Relaxed structures: SnSSe

The amount of Al in SnSSe was varied, by putting it in place of one Sn atom (next to 6 S) in cells of 24 and 12 atoms. In each cell the atoms and the lattice relaxed.

SnSSe (P3m1), relaxed in LDA (GPAW):
{"group": "P3m1", "cell": {"a": 3.71, "c": 11.618}, "sites": [["S", "1a", 0, 0, 0.7498], ["S", "1b", "1/3", "2/3", 0.5018], ["Se", "1b", "1/3", "2/3", 0.9863], ["Se", "1c", "2/3", "1/3", 0.2618], ["Sn", "1a", 0, 0, 0.1243], ["Sn", "1c", "2/3", "1/3", 0.626]]}

Al substituting for Sn (next to 6 S) in SnSSe (P3m1), 12.5% Al, relaxed in r2SCAN+rVV10 (VASP):
{"group": "P3m1", "cell": {"a": 7.475, "c": 11.727}, "sites": [["Al", "1a", 0, 0, 0.6258], ["S", "1b", "1/3", "2/3", 0.5028], ["S", "1c", "2/3", "1/3", 0.7476], ["S", "3d", 0.1608, 0.3217, 0.7416], ["S", "3d", 0.3209, 0.1605, 0.5092], ["Se", "1a", 0, 0, 0.2619], ["Se", "1b", "1/3", "2/3", 0.9873], ["Se", "3d", 0.3315, 0.1658, 0.9874], ["Se", "3d", 0.5009, 0.0018, 0.2615], ["Sn", "1c", "2/3", "1/3", 0.1232], ["Sn", "3d", 0.0001, 0.5001, 0.6255], ["Sn", "3d", 0.1671, 0.3342, 0.1253]]}

Al substituting for Sn (next to 6 S) in SnSSe (P3m1), 12.5% Al, relaxed in rev-vdW-DF2 (VASP):
{"group": "P3m1", "cell": {"a": 7.517, "c": 11.59}, "sites": [["Al", "1a", 0, 0, 0.626], ["S", "1b", "1/3", "2/3", 0.4995], ["S", "1c", "2/3", "1/3", 0.7514], ["S", "3d", 0.1602, 0.3205, 0.7448], ["S", "3d", 0.32, 0.16, 0.5064], ["Se", "1a", 0, 0, 0.2657], ["Se", "1b", "1/3", "2/3", 0.9831], ["Se", "3d", 0.3315, 0.1658, 0.9828], ["Se", "3d", 0.5011, 0.0021, 0.2655], ["Sn", "1c", "2/3", "1/3", 0.1228], ["Sn", "3d", 0.0001, 0.5001, 0.6258], ["Sn", "3d", 0.1671, 0.3341, 0.1252]]}

Al substituting for Sn (next to 6 S) in SnSSe (P3m1), 12.5% Al, relaxed in LDA (CP2K):
{"group": "P3m1", "cell": {"a": 7.408, "c": 11.239}, "sites": [["Al", "1a", 0, 0, 0.6265], ["S", "1b", "1/3", "2/3", 0.498], ["S", "1c", "2/3", "1/3", 0.754], ["S", "3d", 0.1605, 0.3211, 0.7475], ["S", "3d", 0.3208, 0.1604, 0.5046], ["Se", "1a", 0, 0, 0.2661], ["Se", "1b", "1/3", "2/3", 0.9811], ["Se", "3d", 0.3318, 0.1659, 0.981], ["Se", "3d", 0.5009, 0.0018, 0.2662], ["Sn", "1c", "2/3", "1/3", 0.1228], ["Sn", "3d", 0.0001, 0.5, 0.6266], ["Sn", "3d", 0.1672, 0.3343, 0.1247]]}

Al substituting for Sn (next to 6 S) in SnSSe (P3m1), 25% Al, relaxed in r2SCAN+rVV10 (VASP):
12
Lattice="3.7294 -0.0056 -0.1865 -1.8701 3.2079 0.0794 -1.2778 -0.1022 23.4453" pbc="T T T"
Se 0.213 2.045 0.122
Sn -1.577 3.129 1.826
Se 2.228 0.991 3.266
S 0.192 2.466 6.094
Al 2.119 1.442 7.198
S 0.315 0.424 8.488
Se -1.65 1.892 11.326
Sn 0.288 2.96 12.845
Se 0.37 0.835 14.47
S -1.349 1.917 17.627
Sn 0.59 0.852 18.985
S 0.658 2.995 20.42

Al substituting for Sn (next to 6 S) in SnSSe (P3m1), 25% Al, relaxed in rev-vdW-DF2 (VASP):
12
Lattice="3.7516 -0.0076 -0.2023 -1.8824 3.2262 0.0974 -1.4022 -0.0301 23.0974" pbc="T T T"
Se 0.233 2.032 0.07
Sn -1.566 3.123 1.814
Se 2.263 0.968 3.268
S 0.154 2.502 5.964
Al 2.096 1.474 7.079
S 0.286 0.456 8.389
Se -1.768 1.965 11.11
Sn 0.183 3.033 12.66
Se 0.27 0.896 14.304
S -1.451 1.999 17.336
Sn 0.508 0.923 18.707
S 0.582 3.073 20.171

Al substituting for Sn (next to 6 S) in SnSSe (P3m1), 25% Al, relaxed in LDA (GPAW):
12
Lattice="3.6963 -0.008 -0.2008 -1.8546 3.1713 0.1065 -1.4096 0.0406 22.3826" pbc="T T T"
Se 0.242 1.982 0.031
Sn -1.531 3.053 1.751
Se 2.237 0.93 3.177
S 0.151 2.473 5.753
Al 2.067 1.47 6.859
S 0.286 0.473 8.159
Se -1.758 1.992 10.755
Sn 0.16 3.036 12.286
Se 0.244 0.932 13.896
S -1.472 2.034 16.788
Sn 0.457 0.972 18.139
S 0.533 3.082 19.592
